Relaxed structures: Ga4TiO8

In Ga4TiO8, one O atom in 16 (next to 3 Ga) was replaced by S or Br. All runs used one cell of 26 atoms, in which the atoms and the lattice relaxed.

Ga4TiO8 (P-1), relaxed in r2SCAN (VASP):
{"group": "P-1", "cell": {"a": 3.032, "b": 6.316, "c": 8.043, "alpha": 92.73, "beta": 100.86, "gamma": 103.89}, "sites": [["Ga", "2i", 0.1758, 0.6409, 0.7124], ["Ga", "2i", 0.3964, 0.1558, 0.6362], ["O", "2i", 0.0543, 0.8893, 0.2201], ["O", "2i", 0.1859, 0.8315, 0.5404], ["O", "2i", 0.3635, 0.8063, 0.9208], ["O", "2i", 0.4195, 0.5264, 0.3112], ["Ti", "1a", 0, 0, 0]]}

Ga4TiO8 (started in P-1), relaxed in PBEsol (VASP) (doubtful: it relaxed to a cell whose proportions differ from the given one's by over 8%):
{"group": "C2/m", "cell": {"a": 12.282, "b": 3.026, "c": 9.502, "beta": 124.26}, "sites": [["Ga", "4i", 0.0351, 0.5, 0.712], ["Ga", "4i", 0.2404, 0, 0.6369], ["O", "4i", 0.0564, 0.5, 0.9205], ["O", "4i", 0.1076, 0, 0.6896], ["O", "4i", 0.1458, 0.5, 0.4599], ["O", "4i", 0.1654, 0, 0.2193], ["Ti", "2a", 0, 0, 0]]}

S substituting for O (next to 3 Ga) in Ga4TiO8 (P-1), 1 in 16, relaxed in r2SCAN (VASP):
26
Lattice="-0.0034 -6.1024 0.0002 6.365 -1.5221 -0.0239 0.7841 1.5258 7.828" pbc="T T T"
O 5.178 -6.074 0.616
O 5.21 -3.073 0.639
O 0.94 -3.046 1.649
O 0.891 -0.003 1.712
Ga 4.291 -6.094 2.239
Ga 4.292 -3.051 2.244
O 3.265 -4.574 2.405
O 3.283 -1.52 2.477
Ga 1.315 -4.559 2.761
Ga 1.308 -1.542 2.778
O 5.662 -6.086 3.535
O 5.669 -3.059 3.543
O 1.48 -3.061 4.143
O 1.508 0.012 4.181
Ga 5.799 -4.57 4.907
Ga 6.025 -1.516 4.86
O 3.821 -4.561 5.321
Ga 2.678 -3.117 5.56
Ga 2.757 0.068 5.577
O 6.343 -6.044 6.015
O 6.405 -3.098 6.01
S 4.079 -1.551 6.089
O 1.843 -3.108 7.238
O 1.802 0.053 7.184
Ti 7.088 -3.058 7.79
Ti 7.114 0.006 7.786

S substituting for O (next to 3 Ga) in Ga4TiO8 (P-1), 1 in 16, relaxed in PBEsol (VASP) (doubtful: it relaxed to a cell whose proportions differ from the given one's by over 8%):
26
Lattice="-0.0035 -6.0898 0 6.362 -1.5188 -0.0174 0.7918 1.5229 7.8201" pbc="T T T"
O 5.182 -6.062 0.621
O 5.208 -3.066 0.64
O 0.945 -3.04 1.644
O 0.896 -0.003 1.704
Ga 4.296 -6.084 2.243
Ga 4.297 -3.047 2.246
O 3.269 -4.566 2.4
O 3.289 -1.519 2.481
Ga 1.319 -4.551 2.753
Ga 1.31 -1.538 2.769
O 5.666 -6.072 3.536
O 5.671 -3.053 3.545
O 1.48 -3.053 4.141
O 1.51 0.01 4.177
Ga 5.801 -4.56 4.912
Ga 6.02 -1.511 4.858
O 3.819 -4.551 5.317
Ga 2.685 -3.102 5.551
Ga 2.761 0.062 5.57
O 6.338 -6.03 6.023
O 6.397 -3.089 6.018
S 4.093 -1.547 6.115
O 1.845 -3.097 7.23
O 1.802 0.049 7.177
Ti 7.087 -3.053 7.789
Ti 7.123 0.006 7.779

Br substituting for O (next to 3 Ga) in Ga4TiO8 (P-1), 1 in 16, relaxed in r2SCAN (VASP):
26
Lattice="-0.0051 -5.9902 0.0102 6.7357 -1.492 -0.0908 0.7461 1.485 7.8222" pbc="T T T"
Ti 6.636 -1.483 -0.079
O 5.502 -5.975 0.607
O 5.533 -2.998 0.635
O 1.024 -2.991 1.613
O 0.973 0.002 1.714
Ga 4.567 -5.987 2.19
Ga 4.561 -2.991 2.2
O 3.481 -4.495 2.315
O 3.487 -1.486 2.38
Ga 1.574 -4.463 2.662
Ga 1.56 -1.521 2.675
O 5.829 -5.986 3.567
O 5.822 -2.996 3.575
O 1.65 -2.991 4.033
O 1.597 -0.015 4.151
Ga 6.461 -1.498 4.711
Ga 5.9 -4.495 4.893
O 3.919 -4.487 5.344
Ga 2.651 -3.124 5.554
Ga 2.759 0.107 5.612
O 6.582 -5.968 5.941
O 6.629 -3.031 5.928
Br 4.241 -1.545 6.305
O 1.772 0.043 7.137
O 1.809 -3.073 7.168
Ti 7.412 -3.013 7.715

Br substituting for O (next to 3 Ga) in Ga4TiO8 (P-1), 1 in 16, relaxed in PBEsol (VASP) (doubtful: it relaxed to a cell whose proportions differ from the given one's by over 8%):
26
Lattice="-0.0053 -6.0169 0.0047 6.6121 -1.4984 -0.056 0.7747 1.4989 7.8403" pbc="T T T"
Ti 6.511 -1.491 -0.041
O 5.391 -5.999 0.632
O 5.413 -3.015 0.648
O 1.003 -3.003 1.616
O 0.951 -0.001 1.701
Ga 4.476 -6.012 2.233
Ga 4.481 -3.005 2.242
O 3.41 -4.509 2.369
O 3.424 -1.499 2.463
Ga 1.475 -4.489 2.687
Ga 1.462 -1.525 2.708
O 5.815 -6.015 3.556
O 5.822 -3 3.561
O 1.539 -3.008 4.09
O 1.6 -0.009 4.156
Ga 6.367 -1.497 4.77
Ga 5.936 -4.508 4.889
O 3.911 -4.488 5.334
Ga 2.631 -3.143 5.559
Ga 2.758 0.13 5.618
O 6.507 -5.99 5.984
O 6.555 -3.032 5.977
Br 4.211 -1.551 6.317
O 1.819 -3.076 7.198
O 1.788 0.05 7.166
Ti 7.319 -3.019 7.765
